Relaxed structures: Hf4CN3

One point defect at a time was put into Hf4CN3: N vacancy (site 1 of 2); Hf vacancy (next to 6 N); Hf vacancy (next to 3 C and 3 N). The perfect cell has 32 atoms. Its lattice was held, and the atoms relaxed.

A neutral N vacancy (site 1 of 2) in Hf4CN3 (R-3m), 32-atom cell, relaxed in r2SCAN (VASP):
{"group": "R3m", "cell": {"a": 6.429, "c": 31.47}, "sites": [["C", "3a", 0, 0, 0.5004], ["C", "9b", 0.0001, 0.5, 0.4998], ["Hf", "3a", 0, 0, 0.1262], ["Hf", "3a", 0, 0, 0.3738], ["Hf", "3a", 0, 0, 0.625], ["Hf", "3a", 0, 0, 0.8747], ["Hf", "9b", 0.001, 0.5005, 0.374], ["Hf", "9b", 0.0039, 0.5019, 0.6261], ["Hf", "9b", 0.167, 0.3341, 0.4591], ["Hf", "9b", 0.1701, 0.3402, 0.2076], ["N", "3a", 0, 0, 0.7482], ["N", "3a", 0, 0, 0.9999], ["N", "9b", 0.0001, 0.5, 0.7482], ["N", "9b", 0.1668, 0.3337, 0.5848], ["N", "9b", 0.1681, 0.3362, 0.334]]}

A neutral Hf vacancy (next to 6 N) in Hf4CN3 (R-3m), 32-atom cell, relaxed in r2SCAN (VASP):
{"group": "R3m", "cell": {"a": 6.429, "c": 31.47}, "sites": [["C", "3a", 0, 0, 0.0006], ["C", "9b", 0.1677, 0.3355, 0.3333], ["Hf", "3a", 0, 0, 0.3734], ["Hf", "3a", 0, 0, 0.6256], ["Hf", "3a", 0, 0, 0.8766], ["Hf", "9b", 0.0002, 0.5001, 0.6257], ["Hf", "9b", 0.0027, 0.5013, 0.1248], ["Hf", "9b", 0.0061, 0.503, 0.8725], ["Hf", "9b", 0.1693, 0.3386, 0.7097], ["N", "3a", 0, 0, 0.2477], ["N", "3a", 0, 0, 0.4994], ["N", "3a", 0, 0, 0.752], ["N", "9b", 0.004, 0.502, 0.2481], ["N", "9b", 0.0166, 0.5083, 0.502], ["N", "9b", 0.1748, 0.3496, 0.0835]]}

A neutral Hf vacancy (next to 6 N) in Hf4CN3 (R-3m), 32-atom cell, relaxed in PBEsol (VASP):
{"group": "R3m", "cell": {"a": 6.4, "c": 31.282}, "sites": [["C", "3a", 0, 0, 0.9995], ["C", "9b", 0.0021, 0.501, 0], ["Hf", "3a", 0, 0, 0.1235], ["Hf", "3a", 0, 0, 0.3747], ["Hf", "3a", 0, 0, 0.6265], ["Hf", "9b", 0.005, 0.5025, 0.6234], ["Hf", "9b", 0.1668, 0.3335, 0.7079], ["Hf", "9b", 0.1678, 0.3356, 0.2085], ["Hf", "9b", 0.1695, 0.3391, 0.4608], ["N", "3a", 0, 0, 0.2483], ["N", "3a", 0, 0, 0.5005], ["N", "3a", 0, 0, 0.752], ["N", "9b", 0.0147, 0.5074, 0.2498], ["N", "9b", 0.1686, 0.3372, 0.085], ["N", "9b", 0.1743, 0.3486, 0.8316]]}

A neutral Hf vacancy (next to 3 C and 3 N) in Hf4CN3 (R-3m), 32-atom cell, relaxed in r2SCAN (VASP):
{"group": "R3m", "cell": {"a": 6.429, "c": 31.47}, "sites": [["C", "3a", 0, 0, 0.9996], ["C", "9b", 0.0104, 0.5052, 0.0014], ["Hf", "3a", 0, 0, 0.1253], ["Hf", "3a", 0, 0, 0.3754], ["Hf", "3a", 0, 0, 0.8733], ["Hf", "9b", 0.0068, 0.5034, 0.3724], ["Hf", "9b", 0.1671, 0.3342, 0.4587], ["Hf", "9b", 0.1676, 0.3352, 0.9593], ["Hf", "9b", 0.1703, 0.3407, 0.2104], ["N", "3a", 0, 0, 0.249], ["N", "3a", 0, 0, 0.5005], ["N", "3a", 0, 0, 0.7512], ["N", "9b", 0.0008, 0.5004, 0.7522], ["N", "9b", 0.1697, 0.3393, 0.8334], ["N", "9b", 0.1743, 0.3487, 0.579]]}

A neutral Hf vacancy (next to 3 C and 3 N) in Hf4CN3 (R-3m), 32-atom cell, relaxed in PBEsol (VASP):
{"group": "R3m", "cell": {"a": 6.4, "c": 31.282}, "sites": [["C", "3a", 0, 0, 0.0003], ["C", "9b", 0.1711, 0.3422, 0.3322], ["Hf", "3a", 0, 0, 0.1266], ["Hf", "3a", 0, 0, 0.6246], ["Hf", "3a", 0, 0, 0.8747], ["Hf", "9b", 0.0004, 0.5002, 0.8746], ["Hf", "9b", 0.0013, 0.5007, 0.3744], ["Hf", "9b", 0.0068, 0.5034, 0.123], ["Hf", "9b", 0.1697, 0.3393, 0.9606], ["N", "3a", 0, 0, 0.2488], ["N", "3a", 0, 0, 0.4995], ["N", "3a", 0, 0, 0.7508], ["N", "9b", 0.0052, 0.5026, 0.4999], ["N", "9b", 0.0142, 0.5071, 0.7539], ["N", "9b", 0.167, 0.334, 0.5815]]}
